Relaxed structures: RuAl2

In RuAl2, one Al atom in 32 was replaced by C or Fe. All runs used one cell of 48 atoms, in which the atoms and the lattice relaxed.

RuAl2 (Fddd), relaxed in r2SCAN+rVV10:
{"group": "Fddd", "origin": 2, "cell": {"a": 4.699, "b": 7.963, "c": 8.77}, "sites": [["Al", "16f", 0.125, 0.2959, 0.125], ["Ru", "8b", 0.125, 0.125, 0.625]]}

C substituting for Al in RuAl2 (Fddd), 1 in 32, relaxed in r2SCAN:
48
Lattice="4.6887 7.9647 -0.0548 -4.7187 7.9822 0.0001 4.6525 -0.0387 8.7555" pbc="T T T"
Ru -0.008 3.976 -0.013
Al -2.365 5.349 0.02
Al 2.324 5.391 -0.02
Al -0.018 6.608 0.025
Ru 2.377 7.969 -0.013
Al -0.023 14.546 -0.036
Ru -2.346 8.02 0.055
Al 0.051 1.34 0.162
C -2.966 9.278 1.432
Ru -1.181 9.898 2.081
Al 1.153 11.307 2.146
Ru 1.136 13.879 2.149
Al 1.088 3.174 2.161
Al -1.197 4.587 2.206
Al 3.473 4.597 2.156
Ru 1.123 5.92 2.182
Al -1.307 7.282 2.242
Al 3.66 7.401 2.183
Al 1.144 8.505 2.166
Ru 3.373 9.982 2.158
Al 2.207 1.239 4.237
Ru 2.287 3.907 4.332
Al 4.646 5.315 4.348
Al 2.321 6.583 4.329
Al 4.625 10.536 4.323
Al -0.048 5.325 4.389
Ru -0.074 7.941 4.355
Ru 4.638 7.922 4.419
Al 2.275 9.304 4.363
Al -0.093 10.548 4.352
Ru 2.279 11.928 4.359
Al 2.248 14.531 4.37
Al 3.475 3.328 6.536
Al 5.824 4.566 6.544
Al 3.456 8.559 6.534
Ru 5.827 9.926 6.515
Al 3.488 11.297 6.48
Ru 3.465 13.925 6.535
Al 3.487 0.632 6.566
Al 1.141 4.576 6.565
Ru 3.457 5.94 6.571
Al 1.11 7.303 6.555
Al 5.821 7.302 6.569
Ru 1.09 9.922 6.559
Al 2.301 10.682 8.627
Al 4.713 9.315 8.685
Al 7.025 10.56 8.683
Ru 4.603 11.901 8.709

C substituting for Al in RuAl2 (Fddd), 1 in 32, relaxed in PBEsol:
48
Lattice="4.6814 7.9583 -0.0521 -4.713 7.9768 0.0009 4.6476 -0.0372 8.7411" pbc="T T T"
Ru -0.007 3.971 -0.011
Al -2.364 5.343 0.018
Al 2.32 5.385 -0.019
Al -0.02 6.601 0.027
Ru 2.376 7.964 -0.01
Al -0.023 14.536 -0.036
Ru -2.349 8.012 0.058
Al 0.049 1.338 0.161
C -2.964 9.244 1.456
Ru -1.179 9.895 2.079
Al 1.148 11.3 2.145
Ru 1.135 13.873 2.147
Al 1.087 3.172 2.161
Al -1.195 4.589 2.202
Al 3.466 4.599 2.154
Ru 1.119 5.914 2.179
Al -1.312 7.288 2.239
Al 3.678 7.414 2.177
Al 1.147 8.495 2.163
Ru 3.368 9.977 2.159
Al 2.2 1.239 4.215
Ru 2.284 3.906 4.325
Al 4.641 5.31 4.343
Al 2.323 6.579 4.315
Ru -0.072 7.937 4.347
Al -0.097 10.539 4.348
Al 4.617 10.529 4.321
Al -0.046 5.324 4.381
Ru 4.635 7.917 4.415
Al 2.27 9.299 4.358
Ru 2.275 11.92 4.353
Al 2.245 14.522 4.367
Al 3.47 3.326 6.527
Al 5.816 4.563 6.535
Al 1.11 7.299 6.541
Al 3.451 8.554 6.526
Ru 5.819 9.918 6.504
Al 3.48 11.29 6.476
Ru 3.459 13.916 6.526
Al 3.481 0.633 6.55
Al 1.139 4.572 6.554
Ru 3.454 5.937 6.561
Al 5.814 7.298 6.562
Ru 1.089 9.915 6.551
Al 2.295 10.667 8.623
Al 4.706 9.308 8.674
Al 7.014 10.552 8.672
Ru 4.598 11.894 8.699

C substituting for Al in RuAl2 (Fddd), 1 in 32, relaxed in r2SCAN+rVV10:
48
Lattice="4.6809 7.9478 -0.0526 -4.7104 7.965 0.0009 4.6456 -0.0369 8.7426" pbc="T T T"
Ru -0.007 3.967 -0.012
Al -2.361 5.337 0.02
Al 2.32 5.377 -0.02
Al -0.018 6.595 0.025
Ru 2.373 7.952 -0.012
Al -0.022 14.515 -0.034
Ru -2.343 8.001 0.057
Al 0.049 1.335 0.159
C -2.968 9.251 1.442
Ru -1.179 9.879 2.081
Al 1.151 11.282 2.145
Ru 1.135 13.852 2.147
Al 1.088 3.171 2.159
Al -1.195 4.579 2.203
Al 3.468 4.588 2.153
Ru 1.123 5.908 2.18
Al -1.304 7.267 2.24
Al 3.652 7.384 2.181
Al 1.143 8.489 2.164
Ru 3.371 9.961 2.157
Al 2.203 1.237 4.228
Ru 2.285 3.901 4.326
Al 4.639 5.304 4.342
Al 2.318 6.571 4.324
Ru -0.072 7.925 4.35
Al -0.092 10.527 4.348
Al 4.617 10.516 4.32
Al -0.047 5.314 4.382
Ru 4.632 7.907 4.412
Al 2.273 9.285 4.358
Ru 2.277 11.903 4.355
Al 2.246 14.502 4.366
Al 3.47 3.322 6.527
Al 5.815 4.559 6.535
Al 1.11 7.289 6.546
Al 3.451 8.543 6.525
Ru 5.819 9.906 6.507
Al 3.482 11.274 6.474
Ru 3.46 13.896 6.527
Al 3.481 0.633 6.554
Al 1.14 4.568 6.556
Ru 3.453 5.929 6.562
Al 5.811 7.287 6.56
Ru 1.09 9.902 6.552
Al 2.299 10.657 8.619
Al 4.705 9.295 8.674
Al 7.013 10.54 8.673
Ru 4.598 11.877 8.699

C substituting for Al in RuAl2 (Fddd), 1 in 32, relaxed in HSE06:
48
Lattice="4.6747 7.9503 -0.0533 -4.7073 7.9694 0.0032 4.6381 -0.037 8.7201" pbc="T T T"
Ru -0.007 3.966 -0.011
Al -2.361 5.343 0.021
Al 2.315 5.385 -0.017
Al -0.02 6.589 0.028
Ru 2.368 7.954 -0.012
Al -0.027 14.517 -0.035
Ru -2.335 8.005 0.056
Al 0.056 1.342 0.179
C -2.941 9.232 1.445
Al 1.081 3.158 2.149
Al 3.457 4.596 2.148
Ru -1.186 9.877 2.066
Al 1.148 11.299 2.141
Ru 1.132 13.861 2.142
Al -1.192 4.581 2.2
Ru 1.112 5.911 2.176
Al -1.313 7.279 2.236
Al 3.682 7.42 2.172
Al 1.145 8.48 2.159
Ru 3.346 9.974 2.155
Al 2.191 1.235 4.214
Ru 2.28 3.898 4.313
Al 4.635 5.31 4.331
Al 2.32 6.57 4.302
Ru -0.081 7.931 4.338
Al 2.26 9.296 4.349
Al -0.1 10.527 4.339
Al 4.608 10.513 4.309
Ru 2.268 11.912 4.347
Al -0.048 5.322 4.372
Ru 4.622 7.909 4.409
Al 2.241 14.504 4.358
Al 3.479 0.63 6.542
Al 3.462 3.325 6.511
Al 1.136 4.565 6.539
Al 5.805 4.553 6.519
Ru 3.443 5.927 6.545
Al 1.106 7.294 6.525
Al 5.803 7.295 6.545
Al 3.443 8.541 6.507
Ru 1.082 9.906 6.537
Ru 5.807 9.911 6.494
Al 3.477 11.285 6.457
Ru 3.455 13.903 6.512
Al 4.698 9.304 8.65
Al 2.289 10.666 8.59
Al 7.003 10.537 8.653
Ru 4.581 11.883 8.68

Fe substituting for Al in RuAl2 (Fddd), 1 in 32, spin-polarized, relaxed in r2SCAN:
48
Lattice="4.7042 7.9701 -0.004 -4.7042 7.9701 0.004 4.6966 0 8.7918" pbc="T T T"
Al 0.016 1.355 0.023
Ru 0.001 3.985 0.001
Al 2.353 5.348 -0.002
Al -0.005 6.609 0.007
Ru 2.352 7.97 -0.002
Al 2.358 10.593 -0.003
Ru 0 11.959 0.001
Fe 1.174 0.623 2.198
Al 1.174 3.318 2.198
Al -1.174 4.619 2.199
Al 3.522 4.619 2.197
Ru 1.174 5.974 2.198
Al -1.206 7.363 2.201
Al 3.555 7.363 2.195
Al 1.174 8.593 2.198
Ru -1.161 9.966 2.196
Ru 3.51 9.966 2.2
Al 1.174 11.322 2.198
Ru 1.174 13.957 2.198
Al 2.332 1.355 4.373
Ru 2.348 3.985 4.395
Al -0.005 5.348 4.398
Al 4.701 5.344 4.4
Al 2.353 6.609 4.389
Ru -0.004 7.97 4.398
Ru 4.697 7.969 4.416
Al 2.342 9.337 4.4
Al -0.009 10.593 4.398
Al 4.699 10.589 4.396
Ru 2.348 11.959 4.395
Al 2.346 14.58 4.4
Al 3.522 0.638 6.594
Al 3.522 3.356 6.594
Al 1.17 4.612 6.594
Al 5.875 4.612 6.594
Ru 3.522 5.976 6.594
Al 1.169 7.337 6.588
Al 5.876 7.337 6.6
Al 3.522 8.599 6.594
Ru 1.166 9.963 6.596
Ru 5.879 9.963 6.592
Al 3.522 11.326 6.594
Ru 3.522 13.949 6.594
Al 2.344 5.344 8.788
Ru 2.348 7.969 8.772
Al 4.703 9.337 8.787
Al 2.346 10.589 8.792
Al 4.699 14.58 8.787

Fe substituting for Al in RuAl2 (Fddd), 1 in 32, spin-polarized, relaxed in PBEsol:
48
Lattice="4.6956 7.962 -0.0055 -4.6956 7.962 0.0055 4.6854 0 8.777" pbc="T T T"
Al 0.025 1.346 0.045
Ru 0.002 3.98 0.002
Al 2.347 5.345 -0.003
Al -0.008 6.602 0.012
Ru 2.348 7.962 -0.003
Al 2.358 10.58 -0.003
Ru 0.001 11.948 -0.001
Fe 1.171 0.622 2.194
Al 1.171 3.295 2.194
Al -1.17 4.615 2.197
Al 3.513 4.615 2.191
Ru 1.171 5.965 2.194
Al -1.22 7.369 2.2
Al 3.563 7.369 2.188
Al 1.171 8.579 2.194
Ru -1.152 9.961 2.187
Ru 3.495 9.961 2.201
Al 1.171 11.31 2.194
Ru 1.171 13.945 2.194
Al 2.317 1.346 4.344
Ru 2.341 3.98 4.387
Al -0.005 5.345 4.391
Al 4.691 5.339 4.391
Al 2.351 6.602 4.377
Ru -0.006 7.962 4.391
Ru 4.686 7.96 4.408
Al 2.333 9.33 4.395
Al -0.015 10.58 4.391
Al 4.688 10.577 4.388
Ru 2.342 11.948 4.389
Al 2.34 14.564 4.394
Al 3.514 0.643 6.583
Al 3.514 3.354 6.583
Al 1.167 4.605 6.583
Al 5.861 4.605 6.583
Ru 3.514 5.97 6.583
Al 1.165 7.329 6.577
Al 5.863 7.329 6.589
Al 3.514 8.588 6.583
Ru 1.16 9.952 6.587
Ru 5.868 9.952 6.578
Al 3.514 11.315 6.583
Ru 3.514 13.935 6.583
Al 2.337 5.339 8.775
Ru 2.342 7.96 8.757
Al 4.695 9.33 8.771
Al 2.34 10.577 8.778
Al 4.688 14.564 8.772

Fe substituting for Al in RuAl2 (Fddd), 1 in 32, spin-polarized, relaxed in r2SCAN+rVV10:
48
Lattice="4.6965 7.9534 -0.004 -4.6965 7.9534 0.004 4.6891 0 8.7783" pbc="T T T"
Al 0.016 1.351 0.023
Ru 0.001 3.977 0.001
Al 2.349 5.337 -0.002
Al -0.005 6.595 0.007
Ru 2.348 7.953 -0.002
Al 2.354 10.571 -0.002
Ru 0 11.934 0.001
Fe 1.172 0.623 2.195
Al 1.172 3.31 2.195
Al -1.172 4.61 2.196
Al 3.517 4.61 2.193
Ru 1.172 5.961 2.195
Al -1.204 7.347 2.197
Al 3.549 7.347 2.192
Al 1.172 8.575 2.195
Ru -1.16 9.945 2.192
Ru 3.504 9.945 2.197
Al 1.172 11.297 2.195
Ru 1.172 13.928 2.195
Al 2.328 1.351 4.366
Ru 2.344 3.977 4.388
Al -0.005 5.337 4.391
Al 4.693 5.332 4.393
Al 2.35 6.595 4.382
Ru -0.003 7.953 4.391
Ru 4.69 7.952 4.409
Al 2.338 9.317 4.394
Al -0.009 10.571 4.392
Al 4.692 10.567 4.389
Ru 2.344 11.934 4.389
Al 2.342 14.55 4.393
Al 3.517 0.637 6.584
Al 3.517 3.348 6.584
Al 1.169 4.603 6.584
Al 5.865 4.603 6.584
Ru 3.517 5.963 6.584
Al 1.167 7.321 6.578
Al 5.867 7.321 6.589
Al 3.517 8.582 6.584
Ru 1.165 9.942 6.585
Ru 5.869 9.942 6.582
Al 3.517 11.302 6.584
Ru 3.517 13.919 6.584
Al 2.34 5.332 8.774
Ru 2.344 7.952 8.759
Al 4.695 9.317 8.774
Al 2.342 10.567 8.778
Al 4.691 14.55 8.774

Fe substituting for Al in RuAl2 (Fddd), 1 in 32, spin-polarized, relaxed in HSE06:
48
Lattice="4.6926 7.9602 -0.0025 -4.6926 7.9602 0.0025 4.6878 0 8.7573" pbc="T T T"
Al 0.009 1.362 0.006
Ru -0.002 3.98 0.001
Al 2.347 5.343 -0.001
Al -0.004 6.595 0.004
Ru 2.345 7.959 -0.001
Al 2.348 10.576 0
Ru -0.001 11.943 0.002
Fe 1.172 0.628 2.189
Al 1.172 3.338 2.189
Al -1.172 4.611 2.189
Al 3.516 4.611 2.189
Ru 1.172 5.969 2.189
Al -1.194 7.352 2.19
Al 3.537 7.352 2.188
Al 1.172 8.582 2.189
Ru -1.169 9.95 2.187
Ru 3.513 9.95 2.191
Al 1.172 11.315 2.189
Ru 1.172 13.944 2.189
Al 2.335 1.362 4.373
Ru 2.346 3.98 4.378
Al -0.003 5.343 4.379
Al 4.691 5.338 4.384
Al 2.348 6.595 4.374
Ru -0.001 7.959 4.379
Ru 4.688 7.958 4.4
Al 2.34 9.327 4.383
Al -0.004 10.576 4.379
Al 4.692 10.572 4.379
Ru 2.345 11.943 4.376
Al 2.343 14.559 4.383
Al 3.516 0.627 6.568
Al 3.516 3.351 6.568
Al 1.169 4.602 6.567
Al 5.863 4.602 6.569
Ru 3.516 5.966 6.568
Al 1.168 7.331 6.561
Al 5.864 7.331 6.575
Al 3.516 8.584 6.568
Ru 1.167 9.951 6.567
Ru 5.864 9.951 6.569
Al 3.516 11.314 6.568
Ru 3.516 13.93 6.568
Ru 2.344 7.958 8.736
Al 2.34 5.338 8.751
Al 4.692 9.327 8.753
Al 2.34 10.572 8.756
Al 4.688 14.559 8.753
